Relaxed structures: MgTe

In MgTe, a fraction x of the Te atoms was replaced by Se. Every composition used one cell of 12 atoms with 6 of these sites, and the atoms and the lattice relaxed.

Mg6Te5Se (P31m), relaxed in PBEsol (VASP):
{"group": "P31m", "cell": {"a": 7.8, "c": 7.303}, "sites": [["Mg", "1a", 0, 0, 0.9781], ["Mg", "2b", "1/3", "2/3", 0.0066], ["Mg", "3c", 0, 0.685, 0.5104], ["Se", "1a", 0, 0, 0.6244], ["Te", "2b", "1/3", "2/3", 0.6247], ["Te", "3c", 0, 0.6733, 0.1279]]}

Mg6Te5Se (P31m), relaxed in r2SCAN+D3(BJ) (VASP):
{"group": "P31m", "cell": {"a": 7.766, "c": 7.297}, "sites": [["Mg", "1a", 0, 0, 0.0223], ["Mg", "2b", "1/3", "2/3", 0.9937], ["Mg", "3c", 0, 0.3147, 0.4902], ["Se", "1a", 0, 0, 0.3751], ["Te", "2b", "1/3", "2/3", 0.3746], ["Te", "3c", 0, 0.3267, 0.8718]]}

Mg3TeSe2 (Cmc21), relaxed in r2SCAN+D3(BJ) (VASP):
{"group": "Cmc2_1", "cell": {"a": 12.947, "b": 7.45, "c": 6.966}, "sites": [["Mg", "4a", 0, 0.3135, 0.5247], ["Mg", "8b", 0.1765, 0.1568, 0.9941], ["Se", "8b", 0.1701, 0.1641, 0.6255], ["Te", "4a", 0, 0.3265, 0.1261]]}

Mg3TeSe2 (Cmc21), relaxed in LDA (CP2K):
{"group": "Cmc2_1", "cell": {"a": 12.958, "b": 7.461, "c": 6.977}, "sites": [["Mg", "4a", 0, 0.3129, 0.5246], ["Mg", "8b", 0.1763, 0.1569, 0.9942], ["Se", "8b", 0.1701, 0.164, 0.6255], ["Te", "4a", 0, 0.3272, 0.126]]}

Mg6TeSe5 (P31m), relaxed in r2SCAN+D3(BJ) (VASP):
{"group": "P31m", "cell": {"a": 7.362, "c": 6.865}, "sites": [["Mg", "1a", 0, 0, 0.4671], ["Mg", "2b", "1/3", "2/3", 0.4992], ["Mg", "3c", 0, 0.6469, 0.0028], ["Se", "2b", "1/3", "2/3", 0.8733], ["Se", "3c", 0, 0.6601, 0.3757], ["Te", "1a", 0, 0, 0.8721]]}

Mg6TeSe5 (P31m), relaxed in LDA (CP2K):
{"group": "P31m", "cell": {"a": 7.37, "c": 6.887}, "sites": [["Mg", "1a", 0, 0, 0.5323], ["Mg", "2b", "1/3", "2/3", 0.5002], ["Mg", "3c", 0, 0.3534, 0.9972], ["Se", "2b", "1/3", "2/3", 0.1268], ["Se", "3c", 0, 0.3398, 0.6248], ["Te", "1a", 0, 0, 0.1278]]}

MgSe (P63mc), relaxed in r2SCAN+D3(BJ) (VASP):
{"group": "P6_3mc", "cell": {"a": 4.193, "c": 6.764}, "sites": [["Mg", "2b", "1/3", "2/3", 0.5044], ["Se", "2b", "1/3", "2/3", 0.1256]]}
